Computed properties of Ta4Ru3RhGa2Al2 (Imm2)

Ta4Ru3RhGa2Al2 was derived from Ti2Rh2GaAl (P-6m2) by replacing Ti by Ta, then replacing 75% of the Rh by Ru in an ordered pattern.

The geometry is from r2SCAN (500 eV cutoff) under symmetry constraints. Values from the hybrid HSE06 and PBEsol follow a separate relaxation.

Computing times, on virtual CPUs of a shared AMD EPYC server
Method | k-points | One run
r2SCAN | 8×8×8 | 3.1 min on 1 CPU
PBEsol | 8×8×8 | 2.2 min on 1 CPU
HSE06 | 8×8×8 | 3.3 min on 16 CPUs
HISS | 8×8×8 | 4.7 min on 16 CPUs
One run is the wall time to compute the 12-atom cell from scratch, at fixed geometry with those k-points, plus any analysis of its bands, orbitals and charges, which differs between methods.

A machine-learned potential finds that this structure, once disturbed, distorts and gains at least 24 meV per atom. HSE06 tends to make a metal's bands too wide and its moments too large, so a GGA is often nearer to measurement. The density of states is a broadened average over interpolated bands, and can be 20% or more from the value at the Fermi level itself.

The crystal is orthorhombic (Imm2). Its primitive cell in extended XYZ format, in Å:
12
Lattice="2.2144 -3.8354 0 -4.4267 0.0011 -5.3452 4.4267 -0.0011 -5.3452" pbc="T T T"
Al -0.017 -2.567 -5.345
Al 4.442 -2.549 -5.345
Ta -0.03 -0.018 -9.339
Ta 2.246 -3.817 -3.997
Ta 2.246 -3.817 -6.693
Ta -0.03 -0.018 -1.352
Ga 2.215 -1.278 -8.042
Ga 2.215 -1.278 -2.648
Rh -2.201 -1.271 -5.345
Ru 2.198 -1.288 -5.345
Ru 0.001 -2.556 -2.667
Ru 0.001 -2.556 -8.023

Property | r2SCAN | HSE06 | PBEsol
Formation energy (eV/atom) | −0.461 | −0.541 | −0.421
Volume per atom (Å³) | 15.12 | 15.05 | 14.93
Bulk modulus (GPa) | 217 | n/a | 220
Density of states within 0.4 eV of E_F (states/eV per atom) | 0.46 | 0.36 | 0.49
Shear modulus (GPa) | 67 | n/a | 69

It has no band gap in r2SCAN, and the states at the Fermi level are mainly Ta d and Ru d. It has none in HSE06 or HISS either.

At 0 K, PBEsol finds no imaginary vibration at the zone centre, though the machine-learned potential SevenNet-l3i5 finds it unstable, with imaginary vibration at the zone centre (down to 57i cm⁻¹).